Relaxed structures: Ti3TaAl8

In Ti3TaAl8, one Ti atom in 9 (site 1 of 3) was replaced by Nb or Ag. All runs used one cell of 36 atoms, in which the atoms and the lattice relaxed.

Ti3TaAl8 (Amm2), relaxed in r2SCAN (VASP):
{"group": "Amm2", "cell": {"a": 7.968, "b": 3.908, "c": 12.128}, "sites": [["Al", "2a", 0, 0, 0.4999], ["Al", "2b", 0.5, 0, 0.5013], ["Al", "4c", 0.2478, 0, 0.3264], ["Al", "4c", 0.2487, 0, 0.0008], ["Al", "4c", 0.2489, 0, 0.6721], ["Ta", "2b", 0.5, 0, 0.8445], ["Ti", "2a", 0, 0, 0.1555], ["Ti", "2a", 0, 0, 0.844], ["Ti", "2b", 0.5, 0, 0.156]]}

Ti3TaAl8 (Amm2), relaxed in PBEsol (VASP):
{"group": "Amm2", "cell": {"a": 7.938, "b": 3.898, "c": 12.112}, "sites": [["Al", "2a", 0, 0, 0.4999], ["Al", "2b", 0.5, 0, 0.5014], ["Al", "4c", 0.2473, 0, 0.3261], ["Al", "4c", 0.2486, 0, 0.6724], ["Al", "4c", 0.2487, 0, 0.0009], ["Ta", "2b", 0.5, 0, 0.8442], ["Ti", "2a", 0, 0, 0.1552], ["Ti", "2a", 0, 0, 0.8444], ["Ti", "2b", 0.5, 0, 0.1561]]}

Ti3TaAl8 (Amm2), relaxed in N12 (VASP):
{"group": "Amm2", "cell": {"a": 7.901, "b": 3.887, "c": 12.038}, "sites": [["Al", "2a", 0, 0, 0.5005], ["Al", "2b", 0.5, 0, 0.5009], ["Al", "4c", 0.2468, 0, 0.3295], ["Al", "4c", 0.2485, 0, 0.0011], ["Al", "4c", 0.2492, 0, 0.6701], ["Ta", "2b", 0.5, 0, 0.8425], ["Ti", "2a", 0, 0, 0.1557], ["Ti", "2a", 0, 0, 0.8445], ["Ti", "2b", 0.5, 0, 0.1546]]}

Nb substituting for Ti (site 1 of 3) in Ti3TaAl8 (Amm2), 1 in 9, relaxed in r2SCAN (VASP):
{"group": "Amm2", "cell": {"a": 7.963, "b": 11.731, "c": 12.145}, "sites": [["Al", "2a", 0, 0, 0.501], ["Al", "2b", 0.5, 0, 0.4991], ["Al", "4c", 0.2472, 0, 0.6736], ["Al", "4c", 0.2496, 0, 0.3286], ["Al", "4c", 0.25, 0, 0.9979], ["Al", "4d", 0, 0.1674, 0.9989], ["Al", "4e", 0.5, 0.1669, 0.9985], ["Al", "8f", 0.2488, 0.1666, 0.4993], ["Al", "8f", 0.249, 0.1669, 0.828], ["Al", "8f", 0.249, 0.167, 0.1741], ["Nb", "2a", 0, 0, 0.154], ["Ta", "2b", 0.5, 0, 0.1554], ["Ta", "4e", 0.5, 0.1666, 0.6555], ["Ti", "2a", 0, 0, 0.8446], ["Ti", "2b", 0.5, 0, 0.8438], ["Ti", "4d", 0, 0.1666, 0.345], ["Ti", "4d", 0, 0.1676, 0.6558], ["Ti", "4e", 0.5, 0.1665, 0.3445]]}

Nb substituting for Ti (site 1 of 3) in Ti3TaAl8 (Amm2), 1 in 9, relaxed in PBEsol (VASP):
{"group": "Amm2", "cell": {"a": 7.935, "b": 11.699, "c": 12.129}, "sites": [["Al", "2a", 0, 0, 0.501], ["Al", "2b", 0.5, 0, 0.499], ["Al", "4c", 0.2467, 0, 0.674], ["Al", "4c", 0.2493, 0, 0.3283], ["Al", "4c", 0.25, 0, 0.9978], ["Al", "4d", 0, 0.1674, 0.9989], ["Al", "4e", 0.5, 0.167, 0.9984], ["Al", "8f", 0.2486, 0.1671, 0.1744], ["Al", "8f", 0.2487, 0.1669, 0.8276], ["Al", "8f", 0.2487, 0.1666, 0.4992], ["Nb", "2a", 0, 0, 0.1539], ["Ta", "2b", 0.5, 0, 0.1557], ["Ta", "4e", 0.5, 0.1665, 0.6557], ["Ti", "2a", 0, 0, 0.8449], ["Ti", "2b", 0.5, 0, 0.8436], ["Ti", "4d", 0, 0.1665, 0.3452], ["Ti", "4d", 0, 0.1677, 0.6555], ["Ti", "4e", 0.5, 0.1664, 0.3444]]}

Nb substituting for Ti (site 1 of 3) in Ti3TaAl8 (Amm2), 1 in 9, relaxed in N12 (VASP):
{"group": "Amm2", "cell": {"a": 7.896, "b": 11.669, "c": 12.05}, "sites": [["Al", "2a", 0, 0, 0.5005], ["Al", "2b", 0.5, 0, 0.4992], ["Al", "4c", 0.2461, 0, 0.6707], ["Al", "4c", 0.2497, 0, 0.33], ["Al", "4c", 0.2499, 0, 0.9977], ["Al", "4d", 0, 0.1674, 0.9984], ["Al", "4e", 0.5, 0.167, 0.9988], ["Al", "8f", 0.2485, 0.1671, 0.1711], ["Al", "8f", 0.2486, 0.1665, 0.499], ["Al", "8f", 0.2492, 0.1669, 0.8299], ["Nb", "2a", 0, 0, 0.1554], ["Ta", "2b", 0.5, 0, 0.157], ["Ta", "4e", 0.5, 0.1664, 0.6573], ["Ti", "2a", 0, 0, 0.8456], ["Ti", "2b", 0.5, 0, 0.845], ["Ti", "4d", 0, 0.1664, 0.3446], ["Ti", "4d", 0, 0.1681, 0.6552], ["Ti", "4e", 0.5, 0.1666, 0.3457]]}

Ag substituting for Ti (site 1 of 3) in Ti3TaAl8 (Amm2), 1 in 9, relaxed in r2SCAN (VASP):
{"group": "Amm2", "cell": {"a": 8.021, "b": 11.752, "c": 12.078}, "sites": [["Ag", "2a", 0, 0, 0.1679], ["Al", "2a", 0, 0, 0.4982], ["Al", "2b", 0.5, 0, 0.4968], ["Al", "4c", 0.2482, 0, 0.6727], ["Al", "4c", 0.2501, 0, 0.9999], ["Al", "4c", 0.2537, 0, 0.3285], ["Al", "4d", 0, 0.1651, 0.0034], ["Al", "4e", 0.5, 0.1667, 0.998], ["Al", "8f", 0.2479, 0.166, 0.828], ["Al", "8f", 0.2482, 0.1677, 0.4989], ["Al", "8f", 0.2519, 0.1685, 0.1721], ["Ta", "2b", 0.5, 0, 0.1539], ["Ta", "4e", 0.5, 0.164, 0.6547], ["Ti", "2a", 0, 0, 0.8464], ["Ti", "2b", 0.5, 0, 0.8413], ["Ti", "4d", 0, 0.1646, 0.6562], ["Ti", "4d", 0, 0.1674, 0.3439], ["Ti", "4e", 0.5, 0.1681, 0.3421]]}

Ag substituting for Ti (site 1 of 3) in Ti3TaAl8 (Amm2), 1 in 9, relaxed in PBEsol (VASP):
{"group": "Amm2", "cell": {"a": 7.99, "b": 11.726, "c": 12.058}, "sites": [["Ag", "2a", 0, 0, 0.1691], ["Al", "2a", 0, 0, 0.4979], ["Al", "2b", 0.5, 0, 0.4967], ["Al", "4c", 0.2479, 0, 0.6729], ["Al", "4c", 0.2497, 0, 0], ["Al", "4c", 0.2539, 0, 0.3283], ["Al", "4d", 0, 0.165, 0.0034], ["Al", "4e", 0.5, 0.1667, 0.9979], ["Al", "8f", 0.2477, 0.166, 0.8277], ["Al", "8f", 0.2483, 0.1676, 0.4989], ["Al", "8f", 0.2513, 0.1685, 0.1725], ["Ta", "2b", 0.5, 0, 0.154], ["Ta", "4e", 0.5, 0.164, 0.6551], ["Ti", "2a", 0, 0, 0.8462], ["Ti", "2b", 0.5, 0, 0.8411], ["Ti", "4d", 0, 0.1642, 0.6559], ["Ti", "4d", 0, 0.1675, 0.3441], ["Ti", "4e", 0.5, 0.1684, 0.3417]]}
